Relaxed structures: SrZn2P2

In SrZn2P2, every P atom was replaced by N or As. Each began in the structure of SrZn2P2, and the atoms and the lattice relaxed within its symmetry.

SrZn2P2 (P-3m1), relaxed in rVV10 (Quantum ESPRESSO):
{"group": "P-3m1", "cell": {"a": 4.126, "c": 7.137}, "sites": [["P", "2d", "1/3", "2/3", 0.2724], ["Sr", "1a", 0, 0, 0], ["Zn", "2d", "1/3", "2/3", 0.6314]]}

SrZn2N2 (P-3m1), relaxed in PBEsol (VASP):
{"group": "P-3m1", "cell": {"a": 3.513, "c": 6.199}, "sites": [["N", "2d", "1/3", "2/3", 0.2754], ["Sr", "1a", 0, 0, 0], ["Zn", "2d", "1/3", "2/3", 0.6297]]}

SrZn2N2 (P-3m1), relaxed in rVV10 (Quantum ESPRESSO):
{"group": "P-3m1", "cell": {"a": 3.585, "c": 6.294}, "sites": [["N", "2d", "1/3", "2/3", 0.2722], ["Sr", "1a", 0, 0, 0], ["Zn", "2d", "1/3", "2/3", 0.6303]]}

SrZn2As2 (P-3m1), relaxed in PBEsol (VASP):
{"group": "P-3m1", "cell": {"a": 4.191, "c": 7.194}, "sites": [["As", "2d", "1/3", "2/3", 0.2704], ["Sr", "1a", 0, 0, 0], ["Zn", "2d", "1/3", "2/3", 0.6293]]}

SrZn2As2 (P-3m1), relaxed in rVV10 (Quantum ESPRESSO):
{"group": "P-3m1", "cell": {"a": 4.283, "c": 7.324}, "sites": [["As", "2d", "1/3", "2/3", 0.2682], ["Sr", "1a", 0, 0, 0], ["Zn", "2d", "1/3", "2/3", 0.6307]]}

SrZn2As2 (P-3m1), held on the lattice of SrZn2P2, relaxed in PBEsol (VASP):
{"group": "P-3m1", "cell": {"a": 4.049, "c": 7.024}, "sites": [["As", "2d", "1/3", "2/3", 0.2667], ["Sr", "1a", 0, 0, 0], ["Zn", "2d", "1/3", "2/3", 0.6278]]}

SrZn2As2 (P-3m1), held on the lattice of SrZn2P2, relaxed in rVV10 (Quantum ESPRESSO):
{"group": "P-3m1", "cell": {"a": 4.127, "c": 7.138}, "sites": [["As", "2d", "1/3", "2/3", 0.2649], ["Sr", "1a", 0, 0, 0], ["Zn", "2d", "1/3", "2/3", 0.6286]]}
